Relaxed structures: WMoC

In WMoC, every C atom was replaced by Si or Ge. Each began in the structure of WMoC, and the atoms and the lattice relaxed within its symmetry.

WMoC (R3m), relaxed in PW91 (VASP):
{"group": "R3m", "cell": {"a": 2.986, "c": 14.612}, "sites": [["C", "3a", 0, 0, 0.9995], ["Mo", "3a", 0, 0, 0.2481], ["W", "3a", 0, 0, 0.7524]]}

WMoSi (R3m), unstable to distortion according to a learned potential, relaxed in PW91 (VASP):
{"group": "R3m", "cell": {"a": 2.853, "c": 19.464}, "sites": [["Mo", "3a", 0, 0, 0.2248], ["Si", "3a", 0, 0, 0.9995], ["W", "3a", 0, 0, 0.7757]]}

WMoSi (R3m), unstable to distortion according to a learned potential, relaxed in r2SCAN (our DFT code):
{"group": "R3m", "cell": {"a": 2.804, "c": 19.761}, "sites": [["Mo", "3a", 0, 0, 0.2257], ["Si", "3a", 0, 0, 0.9996], ["W", "3a", 0, 0, 0.7747]]}

WMoGe (R3m), relaxed in PW91 (VASP):
{"group": "R3m", "cell": {"a": 2.984, "c": 18.93}, "sites": [["Ge", "3a", 0, 0, 0.9997], ["Mo", "3a", 0, 0, 0.2199], ["W", "3a", 0, 0, 0.7804]]}

WMoGe (R3m), relaxed in r2SCAN (our DFT code):
{"group": "R3m", "cell": {"a": 2.962, "c": 18.807}, "sites": [["Ge", "3a", 0, 0, 0.0002], ["Mo", "3a", 0, 0, 0.7798], ["W", "3a", 0, 0, 0.22]]}
